Relaxed structures: TaRh4Al5

Films of TaRh4Al5 with (110) faces were cut to different thicknesses. Each has the bulk's composition, and bare surfaces. Indices refer to the conventional cell of the ordered crystal (P4/mmm). The in-plane lattice was held at the bulk's, and all atoms relaxed.

The (110) surface of TaRh4Al5 (P4/mmm), 4.2 Å film, relaxed in r2SCAN:
20
Lattice="15.8972 0 0 0 4.176 0 0 0 15.0827" pbc="T T F"
Al 2.043 0 6.534
Al 4.956 0 6.534
Al 7.949 0 6.525
Al 10.942 0 6.534
Al 13.854 0 6.534
Rh 3.41 2.088 6.479
Rh 6.445 2.088 6.511
Rh 9.453 2.088 6.511
Rh 12.487 2.088 6.479
Ta 0 2.088 6.67
Ta 0 0 8.412
Al 2.043 2.088 8.549
Al 4.956 2.088 8.548
Al 10.942 2.088 8.548
Al 13.854 2.088 8.549
Rh 3.41 0 8.604
Rh 6.445 0 8.572
Rh 9.453 0 8.572
Rh 12.487 0 8.604
Al 7.949 2.088 8.558

The (110) surface of TaRh4Al5 (P4/mmm), 4.2 Å film, relaxed in PBEsol:
20
Lattice="15.8659 0 0 0 4.1652 0 0 0 15.0827" pbc="T T F"
Al 2.031 0 6.521
Al 4.946 0 6.514
Al 7.933 0 6.503
Al 10.92 0 6.514
Al 13.835 0 6.521
Rh 3.406 2.083 6.491
Rh 6.434 2.083 6.524
Rh 9.432 2.083 6.524
Rh 12.459 2.083 6.491
Ta 0 2.083 6.673
Ta 0 0 8.409
Rh 3.406 0 8.592
Rh 6.434 0 8.559
Rh 9.432 0 8.559
Rh 12.459 0 8.592
Al 2.031 2.083 8.562
Al 4.946 2.083 8.569
Al 7.933 2.083 8.58
Al 10.92 2.083 8.569
Al 13.835 2.083 8.562

The (110) surface of TaRh4Al5 (P4/mmm), 6.2 Å film, relaxed in r2SCAN:
30
Lattice="15.8972 0 0 0 4.176 0 0 0 17.1655" pbc="T T F"
Al 4.966 0 6.43
Al 7.949 0 6.429
Al 10.931 0 6.43
Al 1.992 0 6.494
Al 13.906 0 6.494
Rh 3.427 2.088 6.545
Rh 12.47 2.088 6.545
Rh 6.451 2.088 6.558
Rh 9.446 2.088 6.558
Ta 0 2.088 6.698
Ta 0 0 8.583
Rh 3.495 0 8.583
Rh 6.462 0 8.583
Rh 9.435 0 8.583
Rh 12.402 0 8.583
Al 2.029 2.088 8.583
Al 4.966 2.088 8.583
Al 7.949 2.088 8.583
Al 10.932 2.088 8.583
Al 13.869 2.088 8.583
Ta 0 2.088 10.467
Rh 3.427 2.088 10.62
Rh 6.451 2.088 10.607
Rh 9.446 2.088 10.607
Rh 12.47 2.088 10.62
Al 1.992 0 10.672
Al 4.966 0 10.735
Al 7.949 0 10.736
Al 10.931 0 10.735
Al 13.906 0 10.672

The (110) surface of TaRh4Al5 (P4/mmm), 6.2 Å film, relaxed in PBEsol:
30
Lattice="15.8659 0 0 0 4.1652 0 0 0 17.1655" pbc="T T F"
Al 4.958 0 6.417
Al 7.933 0 6.421
Al 10.908 0 6.417
Al 1.991 0 6.489
Al 13.875 0 6.489
Rh 3.422 2.083 6.553
Rh 6.439 2.083 6.563
Rh 9.427 2.083 6.563
Rh 12.444 2.083 6.553
Ta 0 2.083 6.729
Ta 0 0 8.583
Rh 3.491 0 8.583
Rh 6.45 0 8.583
Rh 9.416 0 8.583
Rh 12.374 0 8.583
Al 2.03 2.083 8.583
Al 4.959 2.083 8.583
Al 7.933 2.083 8.583
Al 10.907 2.083 8.583
Al 13.836 2.083 8.583
Ta 0 2.083 10.437
Rh 3.422 2.083 10.612
Rh 6.439 2.083 10.602
Rh 9.427 2.083 10.602
Rh 12.444 2.083 10.612
Al 1.991 0 10.676
Al 4.958 0 10.748
Al 7.933 0 10.745
Al 10.908 0 10.748
Al 13.875 0 10.676

The (110) surface of TaRh4Al5 (P4/mmm), 8.3 Å film, relaxed in r2SCAN:
40
Lattice="15.8972 0 0 0 4.176 0 0 0 19.2482" pbc="T T F"
Al 4.978 0 6.399
Al 7.949 0 6.385
Al 10.919 0 6.399
Al 2.009 0 6.502
Al 13.888 0 6.502
Rh 3.413 2.088 6.542
Rh 6.456 2.088 6.537
Rh 9.441 2.088 6.537
Rh 12.484 2.088 6.542
Ta 0 2.088 6.747
Al 4.983 2.088 8.537
Al 7.949 2.088 8.545
Al 10.915 2.088 8.537
Ta 0 0 8.572
Rh 3.492 0 8.606
Rh 6.463 0 8.6
Rh 9.434 0 8.6
Rh 12.405 0 8.606
Al 2.027 2.088 8.592
Al 13.87 2.088 8.592
Rh 3.492 2.088 10.642
Rh 6.463 2.088 10.649
Rh 9.434 2.088 10.649
Rh 12.405 2.088 10.642
Al 2.027 0 10.657
Al 4.983 0 10.711
Al 7.949 0 10.703
Al 10.915 0 10.711
Al 13.87 0 10.657
Ta 0 2.088 10.676
Ta 0 0 12.502
Rh 3.413 0 12.706
Rh 6.456 0 12.711
Rh 9.441 0 12.711
Rh 12.484 0 12.706
Al 2.009 2.088 12.746
Al 13.888 2.088 12.746
Al 4.978 2.088 12.849
Al 10.919 2.088 12.849
Al 7.949 2.088 12.863

The (110) surface of TaRh4Al5 (P4/mmm), 8.3 Å film, relaxed in PBEsol:
40
Lattice="15.8659 0 0 0 4.1652 0 0 0 19.2482" pbc="T T F"
Al 4.967 0 6.386
Al 7.933 0 6.372
Al 10.899 0 6.386
Al 1.998 0 6.495
Al 13.868 0 6.495
Rh 6.444 2.083 6.547
Rh 9.422 2.083 6.547
Rh 3.407 2.083 6.556
Rh 12.459 2.083 6.556
Ta 0 2.083 6.755
Al 4.972 2.083 8.545
Al 10.894 2.083 8.545
Ta 0 0 8.568
Rh 3.482 0 8.606
Rh 6.449 0 8.599
Rh 9.417 0 8.599
Rh 12.384 0 8.606
Al 2.016 2.083 8.598
Al 7.933 2.083 8.553
Al 13.85 2.083 8.598
Rh 3.482 2.083 10.642
Rh 6.449 2.083 10.65
Rh 9.417 2.083 10.65
Rh 12.384 2.083 10.642
Al 2.016 0 10.65
Al 4.972 0 10.703
Al 7.933 0 10.695
Al 10.894 0 10.703
Al 13.85 0 10.65
Ta 0 2.083 10.68
Ta 0 0 12.494
Rh 3.407 0 12.692
Rh 6.444 0 12.701
Rh 9.422 0 12.701
Rh 12.459 0 12.692
Al 1.998 2.083 12.753
Al 13.868 2.083 12.753
Al 4.967 2.083 12.863
Al 7.933 2.083 12.876
Al 10.899 2.083 12.863
